Relaxed structures: Mg2SnS3

Films of Mg2SnS3 with (10-10) faces were cut to different thicknesses. Each has the bulk's composition, and bare surfaces. Indices refer to the conventional cell of the ordered crystal (P-3m1). The in-plane lattice was held at the bulk's, and all atoms relaxed.

Mg2SnS3 (P-3m1), relaxed in r2SCAN:
{"group": "P-3m1", "cell": {"a": 3.809, "c": 9.573}, "sites": [["Mg", "2d", "1/3", "2/3", 0.6546], ["S", "1b", 0, 0, 0.5], ["S", "2d", "1/3", "2/3", 0.1952], ["Sn", "1a", 0, 0, 0]]}

Mg2SnS3 (P-3m1), relaxed in r2SCAN+D3(BJ):
{"group": "P-3m1", "cell": {"a": 3.783, "c": 9.523}, "sites": [["Mg", "2d", "1/3", "2/3", 0.6543], ["S", "1b", 0, 0, 0.5], ["S", "2d", "1/3", "2/3", 0.1955], ["Sn", "1a", 0, 0, 0]]}

The (10-10) surface of Mg2SnS3 (P-3m1), 6.6 Å film, relaxed in r2SCAN:
12
Lattice="3.8087 0 0 0 9.573 0 0 0 18.4677" pbc="T T F"
S 0 1.206 5.647
Sn 1.904 9.436 6.776
Mg 0 2.654 7.556
S 1.904 4.72 7.578
Mg 0 5.904 8.495
S 1.904 1.553 8.86
S 0 8.02 9.608
Mg 1.904 3.669 9.972
S 0 4.853 10.889
Mg 1.904 6.919 10.911
Sn 0 0.137 11.692
S 1.904 8.367 12.821

The (10-10) surface of Mg2SnS3 (P-3m1), 6.6 Å film, relaxed in PBEsol:
12
Lattice="3.788 0 0 0 9.4915 0 0 0 18.4677" pbc="T T F"
S 0 1.079 5.749
Sn 1.894 9.242 6.917
Mg 0 2.565 7.621
S 1.894 4.604 7.576
Mg 0 5.836 8.468
S 1.894 1.491 8.974
S 0 8.001 9.494
Mg 1.894 3.656 10
Mg 1.894 6.926 10.846
S 0 4.887 10.892
Sn 0 0.249 11.551
S 1.894 8.413 12.719

The (10-10) surface of Mg2SnS3 (P-3m1), 6.6 Å film, relaxed in r2SCAN+D3(BJ):
12
Lattice="3.7834 0 0 0 9.5237 0 0 0 18.4677" pbc="T T F"
S 0 1.168 5.674
Sn 1.892 9.348 6.81
Mg 0 2.632 7.569
S 1.892 4.678 7.577
Mg 0 5.88 8.485
S 1.892 1.529 8.882
S 0 7.995 9.585
Mg 1.892 3.644 9.983
S 0 4.845 10.891
Mg 1.892 6.892 10.899
Sn 0 0.176 11.657
S 1.892 8.355 12.794

The (10-10) surface of Mg2SnS3 (P-3m1), 9.8 Å film, relaxed in r2SCAN:
18
Lattice="3.8087 0 0 0 9.573 0 0 0 21.7483" pbc="T T F"
S 0 2.061 6.377
Sn 1.904 0.491 7.013
Mg 0 6.181 7.22
S 1.904 4.856 7.596
Mg 0 3.217 8.605
S 0 7.779 8.888
S 1.904 1.744 9.504
Mg 1.904 6.361 9.888
Sn 0 0 10.874
S 0 4.786 10.874
Mg 1.904 3.212 11.86
S 1.904 7.829 12.244
S 0 1.794 12.861
Mg 0 6.356 13.143
S 1.904 4.717 14.152
Mg 0 3.392 14.528
Sn 1.904 9.082 14.735
S 0 7.512 15.372

The (10-10) surface of Mg2SnS3 (P-3m1), 9.8 Å film, relaxed in PBEsol:
18
Lattice="3.788 0 0 0 9.4915 0 0 0 21.7483" pbc="T T F"
S 0 1.999 6.437
Sn 1.894 0.417 7.092
Mg 0 6.134 7.207
S 1.894 4.792 7.617
Mg 0 3.181 8.635
S 0 7.754 8.865
S 1.894 1.714 9.555
Mg 1.894 6.314 9.878
Sn 0 0 10.874
S 0 4.746 10.874
Mg 1.894 3.177 11.87
S 1.894 7.777 12.193
S 0 1.737 12.883
Mg 0 6.311 13.113
S 1.894 4.699 14.132
Mg 0 3.358 14.541
Sn 1.894 9.075 14.656
S 0 7.492 15.311

The (10-10) surface of Mg2SnS3 (P-3m1), 9.8 Å film, relaxed in r2SCAN+D3(BJ):
18
Lattice="3.7834 0 0 0 9.5237 0 0 0 21.7483" pbc="T T F"
S 0 2.037 6.392
Sn 1.892 0.459 7.021
Mg 0 6.162 7.217
S 1.892 4.829 7.608
Mg 0 3.206 8.616
S 0 7.748 8.891
S 1.892 1.734 9.515
Mg 1.892 6.332 9.897
Sn 0 0 10.874
S 0 4.762 10.874
Mg 1.892 3.192 11.851
S 1.892 7.79 12.233
S 0 1.776 12.857
Mg 0 6.317 13.133
S 1.892 4.695 14.14
Mg 0 3.361 14.531
Sn 1.892 9.065 14.727
S 0 7.486 15.356

The (10-10) surface of Mg2SnS3 (P-3m1), 13.1 Å film, relaxed in r2SCAN:
24
Lattice="3.8087 0 0 0 9.573 0 0 0 25.0289" pbc="T T F"
S 0 2.042 6.309
Sn 1.904 0.447 6.896
Mg 0 6.131 7.183
S 1.904 4.817 7.593
Mg 0 3.106 8.578
S 0 7.751 8.833
S 1.904 1.568 9.383
Mg 1.904 6.309 9.832
S 0 4.627 10.801
Sn 0 9.487 10.778
S 1.904 7.606 12.007
Mg 1.904 3.372 12.066
S 0 1.967 13.022
Mg 0 6.201 12.963
S 1.904 4.946 14.228
Sn 1.904 0.086 14.251
Mg 0 3.264 15.197
S 0 8.005 15.646
S 1.904 1.822 16.196
Mg 1.904 6.467 16.451
S 0 4.756 17.436
Mg 1.904 3.442 17.846
Sn 0 9.126 18.133
S 1.904 7.53 18.72

The (10-10) surface of Mg2SnS3 (P-3m1), 13.1 Å film, relaxed in PBEsol:
24
Lattice="3.788 0 0 0 9.4915 0 0 0 25.0289" pbc="T T F"
S 0 2.001 6.458
Sn 1.894 0.401 7.084
Mg 0 6.113 7.199
S 1.894 4.78 7.63
Mg 0 3.14 8.664
S 0 7.766 8.829
S 1.894 1.643 9.573
Mg 1.894 6.306 9.841
S 0 4.667 10.822
Sn 0 9.454 10.853
Mg 1.894 3.307 11.959
S 1.894 7.583 12.046
S 0 1.908 12.983
Mg 0 6.185 13.07
Sn 1.894 0.037 14.176
S 1.894 4.825 14.207
Mg 0 3.186 15.188
S 0 7.849 15.456
S 1.894 1.726 16.2
Mg 1.894 6.351 16.365
S 0 4.712 17.399
Mg 1.894 3.379 17.83
Sn 0 9.091 17.945
S 1.894 7.491 18.57

The (10-10) surface of Mg2SnS3 (P-3m1), 13.1 Å film, relaxed in r2SCAN+D3(BJ):
24
Lattice="3.7834 0 0 0 9.5237 0 0 0 25.0289" pbc="T T F"
S 0 2.029 6.371
Sn 1.892 0.43 6.962
Mg 0 6.129 7.2
S 1.892 4.804 7.614
Mg 0 3.126 8.621
S 0 7.739 8.855
S 1.892 1.597 9.457
Mg 1.892 6.29 9.852
S 0 4.632 10.811
Sn 0 9.459 10.815
Mg 1.892 3.34 12.02
S 1.892 7.57 12.028
S 0 1.953 13.001
Mg 0 6.183 13.009
Sn 1.892 0.065 14.214
S 1.892 4.892 14.218
Mg 0 3.233 15.177
S 0 7.926 15.572
S 1.892 1.785 16.174
Mg 1.892 6.398 16.408
S 0 4.72 17.415
Mg 1.892 3.394 17.829
Sn 0 9.093 18.067
S 1.892 7.495 18.658

The (10-10) surface of Mg2SnS3 (P-3m1), 16.4 Å film, relaxed in r2SCAN:
30
Lattice="3.8087 0 0 0 9.573 0 0 0 28.3095" pbc="T T F"
S 0 2.043 6.303
Sn 1.904 0.452 6.889
Mg 0 6.12 7.158
S 1.904 4.807 7.567
Mg 0 3.125 8.574
S 0 7.727 8.818
S 1.904 1.589 9.382
Mg 1.904 6.281 9.829
Sn 0 9.485 10.733
S 0 4.618 10.799
Mg 1.904 3.316 12.018
S 1.904 7.64 11.998
S 0 1.88 13.04
Mg 0 6.276 13.087
Sn 1.904 0 14.155
S 1.904 4.786 14.155
Mg 0 3.297 15.223
S 0 7.693 15.27
S 1.904 1.933 16.312
Mg 1.904 6.257 16.291
S 0 4.955 17.51
Sn 0 0.088 17.576
Mg 1.904 3.291 18.48
S 1.904 7.984 18.928
S 0 1.846 19.492
Mg 0 6.448 19.736
S 1.904 4.766 20.742
Mg 0 3.453 21.151
Sn 1.904 9.121 21.421
S 0 7.53 22.007

The (10-10) surface of Mg2SnS3 (P-3m1), 16.4 Å film, relaxed in PBEsol:
30
Lattice="3.788 0 0 0 9.4915 0 0 0 28.3095" pbc="T T F"
S 0 2.004 6.462
Sn 1.894 0.406 7.087
Mg 0 6.107 7.189
S 1.894 4.776 7.625
Mg 0 3.148 8.668
S 0 7.756 8.821
S 1.894 1.665 9.584
Mg 1.894 6.296 9.835
S 0 4.661 10.836
Sn 0 9.452 10.839
Mg 1.894 3.27 11.961
S 1.894 7.613 12.025
S 0 1.853 13.036
Mg 0 6.202 13.083
Sn 1.894 0 14.155
S 1.894 4.746 14.155
Mg 0 3.289 15.227
S 0 7.638 15.274
S 1.894 1.878 16.284
Mg 1.894 6.221 16.349
Sn 0 0.04 17.471
S 0 4.831 17.473
Mg 1.894 3.196 18.474
S 1.894 7.827 18.726
S 0 1.735 19.489
Mg 0 6.344 19.641
S 1.894 4.716 20.685
Mg 0 3.385 21.12
Sn 1.894 9.086 21.223
S 0 7.487 21.848

The (10-10) surface of Mg2SnS3 (P-3m1), 16.4 Å film, relaxed in r2SCAN+D3(BJ):
30
Lattice="3.7834 0 0 0 9.5237 0 0 0 28.3095" pbc="T T F"
S 0 2.031 6.374
Sn 1.892 0.436 6.965
Mg 0 6.118 7.188
S 1.892 4.795 7.605
Mg 0 3.14 8.628
S 0 7.719 8.847
S 1.892 1.622 9.469
Mg 1.892 6.27 9.856
S 0 4.626 10.826
Sn 0 9.454 10.787
Mg 1.892 3.29 12.003
S 1.892 7.608 12.019
S 0 1.875 13.043
Mg 0 6.229 13.091
Sn 1.892 0 14.155
S 1.892 4.762 14.155
Mg 0 3.295 15.219
S 0 7.649 15.266
S 1.892 1.915 16.29
Mg 1.892 6.234 16.306
Sn 0 0.069 17.522
S 0 4.898 17.483
Mg 1.892 3.253 18.454
S 1.892 7.902 18.841
S 0 1.805 19.462
Mg 0 6.384 19.682
S 1.892 4.728 20.704
Mg 0 3.406 21.122
Sn 1.892 9.087 21.344
S 0 7.492 21.935
